Relaxed structures: AlSb

Biaxial strain was applied to AlSb in the (0001) plane. Positive strain is tensile. The atoms and the rest of the lattice relaxed, so that the only stress is the imposed one.

AlSb (P63mc), -0.5% biaxial strain in the (0001) plane, relaxed in PBE (VASP):
{"group": "P6_3mc", "cell": {"a": 4.372, "c": 7.249}, "sites": [["Al", "2b", "1/3", "2/3", 0.001], ["Sb", "2b", "1/3", "2/3", 0.3741]]}

AlSb (P63mc), +0.5% biaxial strain in the (0001) plane, relaxed in PBE (VASP):
{"group": "P6_3mc", "cell": {"a": 4.416, "c": 7.217}, "sites": [["Al", "2b", "1/3", "2/3", 0], ["Sb", "2b", "1/3", "2/3", 0.3751]]}

AlSb (P63mc), +1% biaxial strain in the (0001) plane, relaxed in PBE (VASP):
{"group": "P6_3mc", "cell": {"a": 4.438, "c": 7.202}, "sites": [["Al", "2b", "1/3", "2/3", 0.9995], ["Sb", "2b", "1/3", "2/3", 0.3756]]}

AlSb (P63mc), +1% biaxial strain in the (0001) plane, other dimensions held, relaxed in PBE (VASP):
{"group": "P6_3mc", "cell": {"a": 4.438, "c": 7.233}, "sites": [["Al", "2b", "1/3", "2/3", 0.9998], ["Sb", "2b", "1/3", "2/3", 0.3753]]}
